Orthorhombic Ag2CoSn from first principles

Ag2CoSn was built from Ag2CuSn (Pmm2; itself made from Ag3Sn by substitution) by replacing Cu by Co.

PBE: plane-wave DFT (VASP), gave the structure
MACE-MPA-0: machine-learned potential, relaxed for itself

Computing times, on virtual CPUs of a shared server
Method | k-points | One run
PBE (VASP) | 8×6×7 | 3.7 min on 4 CPUs
MACE-MPA-0 | n/a | under 1 s on 1 CPU
One run is the wall time to compute the 8-atom cell from scratch, at fixed geometry with those k-points, plus any analysis of its bands, orbitals and charges, which differs between methods.

The density of states is a broadened average over interpolated bands, and can be 20% or more from the value at the Fermi level itself. Bulk Ag2CoSn was computed with parallel spins. At its relaxed geometry under PBE, one antiparallel start ends about 110 meV per magnetic atom higher, and no other order was tried.

The crystal is orthorhombic (Pmm2). Its primitive cell in extended XYZ format, in Å:
8
Lattice="0 4.6395 0 0 0 5.8849 5.1256 0 0" pbc="T T T"
Co 0.915 2.32 1.214
Co 0.915 2.32 4.671
Ag 3.527 2.32 0
Ag 1.597 0 2.942
Ag 4.301 0 1.499
Ag 4.301 0 4.386
Sn 1.622 0 0
Sn 3.325 2.32 2.942

Formation energy (eV/atom): PBE gives 0.197, MACE-MPA-0 gives 0.184
Spin moment per atom (μB): PBE gives 0.37
Volume per atom (Å³): PBE gives 17.49, MACE-MPA-0 gives 17.02
Bulk modulus (GPa): MACE-MPA-0 gives 92
Density of states at E_F (states/eV per atom): PBE gives 0.75

It has no band gap in PBE, and the states at the Fermi level are mainly Co d.

At 0 K, MACE-MPA-0 finds it unstable, with imaginary vibration in a supercell of 64 atoms (down to 39i cm⁻¹). In PBE it is unstable against its elements.